Pt2Rh2CuAl3 (Pmmm)

This crystal was built from Rh4CuAl3 (Pmmm) by making a 1 + 1 superlattice of Rh and Pt (010) planes ({110} on the underlying cubic axes).

Structure relaxed by r2SCAN in the program VASP. Relaxed separately: PBEsol (GPAW) and the machine-learned potential MACE-MPA-0.

Computing times, on virtual CPUs of a shared Intel Xeon server
Method | k-points | One run
r2SCAN (VASP) | 13×9×5 | not given
r2SCAN (GPAW) | 13×9×5 | 3.2 min on 8 CPUs
PBEsol (GPAW) | 13×9×5 | 2.3 min on 4 CPUs
mTASK (VASP) | 13×9×5 | not given
MACE-MPA-0 | n/a | under 1 s on 1 CPU
PBEsol+DMFT (w2dynamics) | 10×8×4 | not given
One run is the wall time to compute the 8-atom cell from scratch, at fixed geometry with those k-points, plus any analysis of its bands, orbitals and charges, which differs between methods. DMFT's k-points and times are for primitive cells, which can have fewer atoms, and one run covers its bands and all the iterations of its loop.

The density of states is a broadened average over interpolated bands, and can be 20% or more from the value at the Fermi level itself.

Method | Formation energy (eV/atom) | Volume per atom (Å³) | Bulk modulus (GPa) | Density of states within 0.4 eV of E_F (states/eV per atom)
r2SCAN | −0.922 | 13.56 | n/a | 0.27
PBEsol | −0.842 | 13.55 | n/a | 0.28
MACE-MPA-0 | −0.866 | 13.92 | 191 | n/a

It has no band gap in r2SCAN, and the states at the Fermi level are mainly Rh d and Pt d. Dynamical mean-field theory (PBEsol+DMFT in w2dynamics; U = 4.5 eV and J = 0.67 eV on Rh d) describes the paramagnet at 600 K. Such results depend on U and J. The paramagnet is a Fermi liquid. It has a mass enhancement of 1.0 and no large unscreened d moment.

At 0 K, MACE-MPA-0 finds no imaginary vibration in a supercell of 64 atoms.

The crystal is orthorhombic (Pmmm). Its primitive cell in JSON:
{"lattice_angstrom": [[0.0, 3.2561, 0.0], [0.0, 0.0, 4.0691], [8.1871, 0.0, 0.0]], "species": ["Al", "Al", "Al", "Cu", "Pt", "Pt", "Rh", "Rh"], "fractional": [[0.5, 0.5, 0.5], [0.5, 0.0, 0.7586], [0.5, 0.0, 0.2414], [0.5, 0.5, 0.0], [0.0, 0.0, 0.0], [0.0, 0.0, 0.5], [0.0, 0.5, 0.7443], [0.0, 0.5, 0.2557]]}